Ga7AlN2As6 (R3)

This crystal was modelled from Ga7AlP2As6 (R3; itself made from GaAs by substitution) by replacing P by N.

Method
The geometry is from PBEsol (VASP, 520 eV cutoff) under symmetry constraints. Values from the machine-learned potential PET-OMAD-S follow a separate relaxation.

Computing times, on virtual CPUs of a shared server
Method | k-points | One run
PBEsol (VASP) | 4×4×4 | 3.4 min on 2 CPUs
PET-OMAD-S | n/a | under 1 s on 1 CPU
One run is the wall time to compute the 16-atom cell from scratch, at fixed geometry with those k-points, plus any analysis of its bands, orbitals and charges, which differs between methods.

Structure
The crystal is trigonal (R3). Its primitive cell in POSCAR format:
Ga7AlN2As6
1.0
0 -5.348 3.852
4.6315 2.674 3.852
-4.6315 2.674 3.852
Al N Ga As
1 2 7 6
Direct
0.6671 0.6671 0.6671
0.1655 0.1655 0.1655
0.8322 0.8322 0.8322
0.3393 0.3393 0.3393
0.0958 0.6802 0.8323
0.8323 0.0958 0.6802
0.6802 0.8323 0.0958
0.9044 0.3192 0.1662
0.1662 0.9044 0.3192
0.3192 0.1662 0.9044
0.347 0.8777 0.6524
0.6524 0.347 0.8777
0.8777 0.6524 0.347
0.6533 0.1205 0.3468
0.3468 0.6533 0.1205
0.1205 0.3468 0.6533

Al has 3 As at 2.51 and 1 N at 1.91 Å; Ga has 3 As at 2.41 to 2.54 and 1 N at 1.99 to 2.01 Å.

Properties
Method | Formation energy (eV/atom) | Volume per atom (Å³) | Bulk modulus (GPa)
PBEsol | −0.207 | 17.89 | n/a
PET-OMAD-S | −0.196 | 17.94 | 76

It has no band gap in PBEsol.

Stability
At 0 K, PET-OMAD-S finds no imaginary vibration at the zone centre.